Crystal record: Cr8Ag5O16 (P-1)

The starting structure is that of Na5Ni8O16 (P-1), with Ni replaced by Cr, and Na replaced by Ag.

Method
VASP relaxed the atoms and the lattice in PBE+U, with PBE PAW potentials (O, Cr_pv, Ag), a 520 eV cutoff, Gaussian smearing of 0.05 eV, U = 3.7 eV on Cr d and 4×4×2 k-points along the computed cell's own vectors. r2SCAN was run once at that geometry, with no U, from the same starting spins. Its potential for Cr has the 3p shell in the core. The spins are collinear and spin–orbit coupling is left out, so no moment has an orbital part. An atom's moment is the part within a sphere round it, so the atoms' moments needn't add up to the cell's. In a test, such moments on V to Ni lay typically 0.2 to 0.4 μB from measured ordered moments. In a test, a search of spin orders like the one below ended with antiparallel spins for three in four known antiferromagnets, and with parallel ones for seven in eight ferromagnets.

Computing times, on virtual CPUs of a shared Intel Xeon server
Method | k-points | Work | Runs | Total CPU time
PBE+U (VASP) | 4×4×2 | 1 cell of 29 atoms, relaxed | 7 | 9.4 h
r2SCAN (VASP) | 4×4×2 | 1 cell of 29 atoms, fixed geometry | 1 | 2.2 h
A total includes any relaxation, mostly from another method's geometry, and further runs for band edges, spin states, other properties or references, whose cells and meshes can differ.

The atoms moved far, or the cell changed much in shape, as it relaxed. So its bonds may not be those of the starting structure. In a metal, r2SCAN tends to overstate moments. The PBE+U formation energy is against the pure elements, each relaxed by the same method but with no U on Cr. It includes the fitted corrections of Wang et al. (2021) that the Materials Project uses: −0.687 eV for each O and −1.999 eV for each Cr. In a test on known compounds, such values lay typically 0.05 eV per atom from measured enthalpies, and over 0.18 in one case of ten. It doesn't show whether the crystal is stable against other compounds.

Structure
The crystal is triclinic (P-1). Its 29-atom cell in POSCAR format:
Cr8Ag5O16
1.0
6.0395 0.2441 0.0313
1.6486 6.3889 0.6818
1.845 1.7071 10.0322
O Cr Ag
16 8 5
Direct
0.8256 0.9192 0.743
0.6885 0.5713 0.7504
0.5699 0.1758 0.4933
0.3258 0.9086 0.7428
0.8194 0.4294 0.2475
0.4301 0.8242 0.5067
0.6742 0.0914 0.2572
0.1806 0.5706 0.7525
0.5727 0.6771 0.9879
0.0703 0.1703 0.4973
0.3115 0.4287 0.2496
0.1744 0.0808 0.257
0.4273 0.3229 0.0121
0.9297 0.8297 0.5027
0.0758 0.6756 0.9894
0.9242 0.3244 0.0106
0.6246 0.8809 0.6271
0.3796 0.612 0.8697
0.125 0.8707 0.6298
0.6204 0.388 0.1303
0.3754 0.1191 0.3729
0.8817 0.62 0.8709
0.1183 0.38 0.1291
0.875 0.1293 0.3702
0.902 0.3635 0.6334
0.5 0.5 0.5
0.098 0.6365 0.3666
0.5 0 0
0 0 0

Spin moments in μB, in the same order of atoms:
PBE+U: −0.12 −0.09 −0.10 −0.18 −0.10 −0.10 −0.18 −0.10 −0.09 −0.10 −0.09 −0.12 −0.09 −0.10 −0.08 −0.08 2.86 2.88 2.78 2.88 2.86 2.90 2.90 2.78 −0.11 −0.14 −0.11 −0.12 −0.11
r2SCAN: −0.06 −0.04 −0.05 −0.12 −0.06 −0.05 −0.12 −0.06 −0.05 −0.06 −0.04 −0.06 −0.05 −0.06 −0.04 −0.04 2.72 2.74 2.66 2.74 2.72 2.75 2.75 2.66 −0.05 −0.07 −0.05 −0.06 −0.05

Results
Net spin moment of the 29-atom cell: PBE+U gives 21.00 μB, r2SCAN gives 21.00 μB
Formation energy: PBE+U gives −1.721 eV/atom
Volume: PBE+U gives 12.97 Å³ per atom

In PBE+U the state given has parallel spins, and no gap or one of under 0.1 eV. Its spins started with sizes of 4 μB on Cr. The crystal was first relaxed from a start with parallel spins, and two other patterns of signs were then tried at that geometry. The first state is the one given. The nearest other had antiparallel spins that don't cancel, with a net moment of 0.75 μB for this cell, and lay 58 meV per atom of Cr above it. An order that wasn't tried may lie lower. The relaxation kept the symmetry of the atoms and their starting spins. Any distortions of under 0.02 Å were then averaged out.